Orthorhombic W2GeSi3 from first principles

The starting structure is that of WSi2 (I4/mmm), with 1/4 of the Si replaced by Ge in one ordered arrangement.

How was it computed?
Structure relaxed by PBEsol in the program GPAW. Relaxed separately: the machine-learned potential PET-MAD-S 1.6.

Computing times, on virtual CPUs of a shared server
Method | k-points | One run
PBEsol (GPAW) | 8×9×9 | 3.5 min on 4 CPUs
PET-MAD-S 1.6 | n/a | under 1 s on 1 CPU
One run is the wall time to compute the 6-atom cell from scratch, at fixed geometry with those k-points, plus any analysis of its bands, orbitals and charges, which differs between methods.

The density of states is a broadened average over interpolated bands, and can be 20% or more from the value at the Fermi level itself. The orbitals' densities at the program's own Fermi level add up to more than the PBEsol density of states. Two such values in three are over 10% too low, and some by half.

Where are the atoms?
data_W2GeSi3
_symmetry_space_group_name_H-M 'Amm2'
_symmetry_Int_Tables_number 38
_cell_length_a 4.571
_cell_length_b 4.572
_cell_length_c 7.917
_cell_angle_alpha 90
_cell_angle_beta 90
_cell_angle_gamma 90
loop_
_atom_site_label
_atom_site_fract_x
_atom_site_fract_y
_atom_site_fract_z
Si1 0 0 0.6645
Si2 0 0 0.3372
Si3 0.5 0 0.8347
Ge1 0.5 0 0.1666
W1 0 0 0.9963
W2 0.5 0 0.5007

What is known of its stability?
At 0 K, PET-MAD-S 1.6 finds no imaginary vibration in a supercell of 48 atoms.

What does the calculation predict?
Method | Formation energy (eV/atom) | Volume per atom (Å³) | Bulk modulus (GPa) | Density of states at E_F (states/eV per atom)
PBEsol | −0.321 | 13.79 | n/a | 0.12
PET-MAD-S 1.6 | −0.179 | 13.76 | 194 | n/a

It has no band gap in PBEsol, and the states at the Fermi level are mainly W d.